Relaxed structures: HfTaN2

In HfTaN2, one N atom in 18 was replaced by C or O. All runs used one cell of 36 atoms, in which the atoms and the lattice relaxed.

C substituting for N in HfTaN2 (P-6m2), 1 in 18, relaxed in LDA (VASP):
{"group": "R3m", "cell": {"a": 9.027, "c": 16.38}, "sites": [["C", "3a", 0, 0, 0.7473], ["Hf", "9b", 0.222, 0.111, 0.1666], ["Hf", "9b", 0.2221, 0.4442, 0.1671], ["Hf", "9b", 0.2222, 0.4443, 0.4993], ["N", "3a", 0, 0, 0.0806], ["N", "3a", 0, 0, 0.2525], ["N", "3a", 0, 0, 0.4145], ["N", "3a", 0, 0, 0.5852], ["N", "3a", 0, 0, 0.9197], ["N", "18c", 0.0015, 0.3335, 0.0808], ["N", "18c", 0.0016, 0.3347, 0.9192], ["Ta", "9b", 0.1108, 0.2216, 0.3333], ["Ta", "9b", 0.1109, 0.5555, 0.6665], ["Ta", "9b", 0.111, 0.5555, 0.334]]}

O substituting for N in HfTaN2 (P-6m2), 1 in 18, relaxed in LDA (VASP):
{"group": "R3m", "cell": {"a": 8.988, "c": 16.496}, "sites": [["Hf", "9b", 0.221, 0.442, 0.5015], ["Hf", "9b", 0.2218, 0.1109, 0.4996], ["Hf", "9b", 0.2222, 0.4443, 0.8332], ["N", "3a", 0, 0, 0.0809], ["N", "3a", 0, 0, 0.2528], ["N", "3a", 0, 0, 0.4137], ["N", "3a", 0, 0, 0.5869], ["N", "3a", 0, 0, 0.9192], ["N", "18c", 0.0001, 0.3315, 0.7472], ["N", "18c", 0.0003, 0.3335, 0.5859], ["O", "3a", 0, 0, 0.748], ["Ta", "9b", 0.1079, 0.5539, 0.3317], ["Ta", "9b", 0.1104, 0.5552, 0.0001], ["Ta", "9b", 0.111, 0.222, 0.0004]]}
